Relaxed structures: Ta3Sn

In Ta3Sn, one Sn atom in 8 was replaced by Ni, Cu or Au. All runs used one cell of 32 atoms, in which the atoms and the lattice relaxed.

Ta3Sn (Pm-3n), relaxed in GAM (VASP):
{"group": "Pm-3n", "cell": {"a": 5.302}, "sites": [["Sn", "2a", 0, 0, 0], ["Ta", "6d", 0, 0.25, 0.5]]}

Ni substituting for Sn in Ta3Sn (Pm-3n), 1 in 8, relaxed in r2SCAN (our DFT code):
{"group": "Im-3", "cell": {"a": 10.537}, "sites": [["Ni", "2a", 0, 0, 0], ["Sn", "6b", 0, 0, 0.5], ["Sn", "8c", 0.25, 0.25, 0.25], ["Ta", "24g", 0, 0.1224, 0.2441], ["Ta", "24g", 0, 0.3734, 0.2481]]}

Ni substituting for Sn in Ta3Sn (Pm-3n), 1 in 8, relaxed in PBEsol (our DFT code):
{"group": "Im-3", "cell": {"a": 10.472}, "sites": [["Ni", "2a", 0, 0, 0], ["Sn", "6b", 0, 0, 0.5], ["Sn", "8c", 0.25, 0.25, 0.25], ["Ta", "24g", 0, 0.1226, 0.2433], ["Ta", "24g", 0, 0.3738, 0.2484]]}

Ni substituting for Sn in Ta3Sn (Pm-3n), 1 in 8, relaxed in GAM (VASP):
{"group": "Im-3", "cell": {"a": 10.562}, "sites": [["Ni", "2a", 0, 0, 0], ["Sn", "6b", 0, 0, 0.5], ["Sn", "8c", 0.25, 0.25, 0.25], ["Ta", "24g", 0, 0.1231, 0.2457], ["Ta", "24g", 0, 0.3737, 0.2483]]}

Ni substituting for Sn in Ta3Sn (Pm-3n), 1 in 8, relaxed in HSE06 (our DFT code):
{"group": "Im-3", "cell": {"a": 10.536}, "sites": [["Ni", "2a", 0, 0, 0], ["Sn", "6b", 0, 0, 0.5], ["Sn", "8c", 0.25, 0.25, 0.25], ["Ta", "24g", 0, 0.1222, 0.246], ["Ta", "24g", 0, 0.373, 0.2472]]}

Cu substituting for Sn in Ta3Sn (Pm-3n), 1 in 8, relaxed in r2SCAN (our DFT code):
{"group": "Im-3", "cell": {"a": 10.546}, "sites": [["Cu", "2a", 0, 0, 0], ["Sn", "6b", 0, 0, 0.5], ["Sn", "8c", 0.25, 0.25, 0.25], ["Ta", "24g", 0, 0.123, 0.2445], ["Ta", "24g", 0, 0.3738, 0.2491]]}

Cu substituting for Sn in Ta3Sn (Pm-3n), 1 in 8, relaxed in PBEsol (our DFT code):
{"group": "Im-3", "cell": {"a": 10.48}, "sites": [["Cu", "2a", 0, 0, 0], ["Sn", "6b", 0, 0, 0.5], ["Sn", "8c", 0.25, 0.25, 0.25], ["Ta", "24g", 0, 0.1231, 0.2438], ["Ta", "24g", 0, 0.3741, 0.2492]]}

Cu substituting for Sn in Ta3Sn (Pm-3n), 1 in 8, relaxed in GAM (VASP):
{"group": "Im-3", "cell": {"a": 10.571}, "sites": [["Cu", "2a", 0, 0, 0], ["Sn", "6b", 0, 0, 0.5], ["Sn", "8c", 0.25, 0.25, 0.25], ["Ta", "24g", 0, 0.1235, 0.2466], ["Ta", "24g", 0, 0.374, 0.249]]}

Cu substituting for Sn in Ta3Sn (Pm-3n), 1 in 8, relaxed in HSE06 (our DFT code):
{"group": "Im-3", "cell": {"a": 10.547}, "sites": [["Cu", "2a", 0, 0, 0], ["Sn", "6b", 0, 0, 0.5], ["Sn", "8c", 0.25, 0.25, 0.25], ["Ta", "24g", 0, 0.1231, 0.246], ["Ta", "24g", 0, 0.3736, 0.2486]]}

Au substituting for Sn in Ta3Sn (Pm-3n), 1 in 8, relaxed in r2SCAN (our DFT code):
{"group": "Im-3", "cell": {"a": 10.567}, "sites": [["Au", "2a", 0, 0, 0], ["Sn", "6b", 0, 0, 0.5], ["Sn", "8c", 0.25, 0.25, 0.25], ["Ta", "24g", 0, 0.1232, 0.2507], ["Ta", "24g", 0, 0.3733, 0.2475]]}

Au substituting for Sn in Ta3Sn (Pm-3n), 1 in 8, relaxed in PBEsol (our DFT code):
{"group": "Im-3", "cell": {"a": 10.501}, "sites": [["Au", "2a", 0, 0, 0], ["Sn", "6b", 0, 0, 0.5], ["Sn", "8c", 0.25, 0.25, 0.25], ["Ta", "24g", 0, 0.1234, 0.2498], ["Ta", "24g", 0, 0.3736, 0.2478]]}

Au substituting for Sn in Ta3Sn (Pm-3n), 1 in 8, relaxed in GAM (VASP):
{"group": "Im-3", "cell": {"a": 10.591}, "sites": [["Au", "2a", 0, 0, 0], ["Sn", "6b", 0, 0, 0.5], ["Sn", "8c", 0.25, 0.25, 0.25], ["Ta", "24g", 0, 0.1239, 0.2509], ["Ta", "24g", 0, 0.3738, 0.2481]]}

Au substituting for Sn in Ta3Sn (Pm-3n), 1 in 8, relaxed in HSE06 (our DFT code):
{"group": "Im-3", "cell": {"a": 10.567}, "sites": [["Au", "2a", 0, 0, 0], ["Sn", "6b", 0, 0, 0.5], ["Sn", "8c", 0.25, 0.25, 0.25], ["Ta", "24g", 0, 0.1229, 0.2523], ["Ta", "24g", 0, 0.373, 0.2466]]}
